Relaxed structures: YNbC2

In YNbC2, every Y atom was replaced by La, Er or Lu. Each began in the structure of YNbC2, and the atoms and the lattice relaxed within its symmetry.

LaNbC2 (R-3m), held on the lattice of YNbC2, relaxed in PBEsol (VASP):
{"group": "R-3m", "cell": {"a": 3.276, "c": 16.627}, "sites": [["C", "6c", 0, 0, 0.2669], ["La", "3b", 0, 0, 0.5], ["Nb", "3a", 0, 0, 0]]}
